Relaxed structures: BaYNO

Films of BaYNO with (100) faces were cut to different thicknesses. Each has the bulk's composition, and bare surfaces. Indices refer to the conventional cell of the ordered crystal (Pca21). The in-plane lattice was held at the bulk's, and all atoms relaxed.

BaYNO (Pca21), relaxed in PBEsol:
{"group": "Pca2_1", "cell": {"a": 7.135, "b": 8.417, "c": 5.429}, "sites": [["Ba", "4a", 0.0818, 0.1391, 0.989], ["N", "4a", 0.0988, 0.5993, 0.4209], ["O", "4a", 0.0499, 0.1562, 0.4728], ["Y", "4a", 0.0904, 0.6089, 0.0033]]}

BaYNO (Pca21), relaxed in r2SCAN:
{"group": "Pca2_1", "cell": {"a": 7.163, "b": 8.491, "c": 5.521}, "sites": [["Ba", "4a", 0.0804, 0.1399, 0.9896], ["N", "4a", 0.0998, 0.5979, 0.4177], ["O", "4a", 0.0495, 0.1565, 0.4731], ["Y", "4a", 0.0901, 0.6084, 0.0055]]}

The (100) surface of BaYNO (Pca21), 3.6 Å film, relaxed in HSE06:
8
Lattice="8.444 0 0 0 5.5673 0 0 0 14.4096" pbc="T T F"
Ba 7.372 2.78 6.396
Y 3.215 2.662 6.799
O 7.22 0.262 6.893
N 3.272 0.499 6.889
O 1.224 3.046 7.517
N 5.172 3.283 7.52
Y 5.229 5.445 7.611
Ba 1.072 5.563 8.013

The (100) surface of BaYNO (Pca21), 3.6 Å film, relaxed in PBEsol:
8
Lattice="8.4176 0 0 0 5.4292 0 0 0 14.4096" pbc="T T F"
Ba 7.336 2.76 6.405
Y 3.212 2.638 6.733
N 3.274 0.448 6.827
O 7.189 0.202 6.895
O 1.228 2.917 7.514
N 5.144 3.162 7.583
Y 5.205 5.353 7.676
Ba 1.082 0.046 8.004

The (100) surface of BaYNO (Pca21), 3.6 Å film, relaxed in r2SCAN:
8
Lattice="8.4918 0 0 0 5.5189 0 0 0 14.4096" pbc="T T F"
Ba 7.408 2.794 6.396
N 3.301 0.474 6.847
Y 3.237 2.663 6.765
O 7.253 0.217 6.882
O 1.239 2.977 7.528
N 5.191 3.233 7.562
Y 5.254 5.423 7.644
Ba 1.084 0.035 8.014

The (100) surface of BaYNO (Pca21), 7.1 Å film, relaxed in HSE06:
16
Lattice="8.444 0 0 0 5.5673 0 0 0 17.9762" pbc="T T F"
Ba 7.261 2.764 6.481
N 3.386 0.561 6.73
Y 3.286 2.673 6.774
O 7.144 0.322 6.92
O 1.254 2.902 7.534
Ba 1.107 0.009 7.748
N 5.133 3.206 7.856
Y 5.205 5.535 7.858
N 5.133 0.423 10.12
Y 5.205 2.751 10.118
Ba 1.107 2.792 10.229
O 1.254 0.118 10.442
O 7.144 3.106 11.056
N 3.386 3.345 11.246
Y 3.286 5.457 11.202
Ba 7.261 5.547 11.495

The (100) surface of BaYNO (Pca21), 7.1 Å film, relaxed in PBEsol:
16
Lattice="8.4176 0 0 0 5.4292 0 0 0 17.9762" pbc="T T F"
Ba 7.247 2.737 6.459
N 3.36 0.513 6.714
Y 3.275 2.642 6.733
O 7.126 0.272 6.902
O 1.252 2.82 7.514
Ba 1.101 0.034 7.778
N 5.12 3.085 7.849
Y 5.189 5.424 7.859
N 5.12 0.37 10.127
Y 5.189 2.709 10.117
Ba 1.101 2.748 10.198
O 1.252 0.106 10.462
O 7.126 2.987 11.074
Y 3.275 5.356 11.244
N 3.36 3.227 11.262
Ba 7.247 0.023 11.517

The (100) surface of BaYNO (Pca21), 7.1 Å film, relaxed in r2SCAN:
16
Lattice="8.4918 0 0 0 5.5189 0 0 0 17.9762" pbc="T T F"
Ba 7.306 2.772 6.46
N 3.403 0.538 6.698
Y 3.305 2.67 6.732
O 7.184 0.28 6.904
O 1.27 2.87 7.516
Ba 1.115 0.028 7.755
N 5.154 3.156 7.848
Y 5.23 5.502 7.851
N 5.154 0.397 10.128
Y 5.23 2.742 10.125
Ba 1.115 2.788 10.221
O 1.27 0.11 10.461
O 7.184 3.039 11.072
Y 3.305 5.43 11.244
N 3.403 3.298 11.279
Ba 7.306 0.012 11.516

The (100) surface of BaYNO (Pca21), 10.7 Å film, relaxed in HSE06:
24
Lattice="8.444 0 0 0 5.5673 0 0 0 21.5429" pbc="T T F"
N 3.42 0.583 6.647
Ba 7.266 2.757 6.557
Y 3.305 2.689 6.724
O 7.168 0.338 7.036
O 1.297 2.9 7.552
Ba 1.181 0.02 7.752
N 5.098 3.216 7.892
Y 5.176 5.549 7.875
N 5.053 0.46 10.098
Y 5.154 2.719 10.143
Ba 1.159 2.803 10.22
O 1.318 0.142 10.411
O 7.126 2.926 11.132
Ba 7.285 0.019 11.323
N 3.391 3.244 11.445
Y 3.29 5.502 11.4
N 3.346 0.432 13.651
Y 3.268 2.765 13.668
Ba 7.263 2.803 13.791
O 7.147 0.116 13.991
O 1.276 3.121 14.507
Y 5.139 5.473 14.819
N 5.024 3.367 14.896
Ba 1.178 5.541 14.986

The (100) surface of BaYNO (Pca21), 10.7 Å film, relaxed in PBEsol:
24
Lattice="8.4176 0 0 0 5.4292 0 0 0 21.5429" pbc="T T F"
Ba 7.25 2.733 6.526
N 3.386 0.53 6.633
Y 3.288 2.654 6.68
O 7.146 0.286 6.998
O 1.293 2.815 7.532
Ba 1.168 0.039 7.775
Y 5.161 0.007 7.867
N 5.083 3.093 7.872
N 5.052 0.416 10.1
Y 5.138 2.68 10.131
Ba 1.148 2.757 10.196
O 1.315 0.138 10.426
O 7.103 2.852 11.116
Ba 7.269 0.043 11.347
N 3.366 3.13 11.443
Y 3.279 5.395 11.412
N 3.334 0.378 13.671
Y 3.257 2.721 13.676
Ba 7.25 2.753 13.768
O 7.125 0.101 14.011
O 1.271 3.001 14.544
N 5.032 3.245 14.91
Y 5.13 5.368 14.863
Ba 1.167 0.018 15.016

The (100) surface of BaYNO (Pca21), 10.7 Å film, relaxed in r2SCAN:
24
Lattice="8.4918 0 0 0 5.5189 0 0 0 21.5429" pbc="T T F"
Ba 7.32 2.766 6.523
N 3.439 0.557 6.607
Y 3.327 2.683 6.672
O 7.217 0.293 7.006
O 1.319 2.866 7.528
Ba 1.195 0.035 7.751
N 5.125 3.165 7.864
Y 5.21 5.514 7.852
N 5.083 0.438 10.09
Y 5.179 2.712 10.13
Ba 1.163 2.798 10.211
O 1.333 0.137 10.425
O 7.158 2.896 11.118
Ba 7.329 0.039 11.331
Y 3.312 5.471 11.413
N 3.409 3.197 11.453
N 3.367 0.405 13.679
Y 3.282 2.754 13.691
Ba 7.297 2.795 13.792
O 7.173 0.107 14.015
O 1.275 3.053 14.537
N 5.053 3.317 14.936
Y 5.164 5.443 14.871
Ba 1.171 0.007 15.02
